Relaxed structures: Cr

In pure Cr, one Cr atom in 32 (12-fold site) was replaced by Be or Y. All runs used one cell of 32 atoms, in which the atoms and the lattice relaxed.

Cr (Pm-3n), relaxed in OFR2 (VASP):
{"group": "Pm-3n", "cell": {"a": 4.473}, "sites": [["Cr", "2a", 0, 0, 0], ["Cr", "6d", 0, 0.25, 0.5]]}

Be substituting for Cr (12-fold site) in Cr (Pm-3n), 1 in 32, relaxed in r2SCAN (our DFT code):
{"group": "Im-3", "cell": {"a": 8.988}, "sites": [["Be", "2a", 0, 0, 0], ["Cr", "6b", 0, 0, 0.5], ["Cr", "8c", 0.25, 0.25, 0.25], ["Cr", "24g", 0, 0.1243, 0.2464], ["Cr", "24g", 0, 0.3764, 0.2505]]}

Be substituting for Cr (12-fold site) in Cr (Pm-3n), 1 in 32, relaxed in PBEsol (our DFT code):
{"group": "Im-3", "cell": {"a": 8.946}, "sites": [["Be", "2a", 0, 0, 0], ["Cr", "6b", 0, 0, 0.5], ["Cr", "8c", 0.25, 0.25, 0.25], ["Cr", "24g", 0, 0.1243, 0.2465], ["Cr", "24g", 0, 0.3758, 0.2506]]}

Be substituting for Cr (12-fold site) in Cr (Pm-3n), 1 in 32, relaxed in OFR2 (VASP):
{"group": "Im-3", "cell": {"a": 8.918}, "sites": [["Be", "2a", 0, 0, 0], ["Cr", "6b", 0, 0, 0.5], ["Cr", "8c", 0.25, 0.25, 0.25], ["Cr", "24g", 0, 0.1242, 0.2466], ["Cr", "24g", 0, 0.3762, 0.2506]]}

Y substituting for Cr (12-fold site) in Cr (Pm-3n), 1 in 32, relaxed in r2SCAN (our DFT code):
{"group": "Im-3", "cell": {"a": 9.135}, "sites": [["Cr", "6b", 0, 0, 0.5], ["Cr", "8c", 0.25, 0.25, 0.25], ["Cr", "24g", 0, 0.1321, 0.2674], ["Cr", "24g", 0, 0.374, 0.2496], ["Y", "2a", 0, 0, 0]]}

Y substituting for Cr (12-fold site) in Cr (Pm-3n), 1 in 32, relaxed in PBEsol (our DFT code):
{"group": "Im-3", "cell": {"a": 9.084}, "sites": [["Cr", "6b", 0, 0, 0.5], ["Cr", "8c", 0.25, 0.25, 0.25], ["Cr", "24g", 0, 0.1304, 0.2664], ["Cr", "24g", 0, 0.3748, 0.2499], ["Y", "2a", 0, 0, 0]]}

Y substituting for Cr (12-fold site) in Cr (Pm-3n), 1 in 32, relaxed in OFR2 (VASP):
{"group": "Im-3", "cell": {"a": 9.062}, "sites": [["Cr", "6b", 0, 0, 0.5], ["Cr", "8c", 0.25, 0.25, 0.25], ["Cr", "24g", 0, 0.1325, 0.2673], ["Cr", "24g", 0, 0.3738, 0.2496], ["Y", "2a", 0, 0, 0]]}
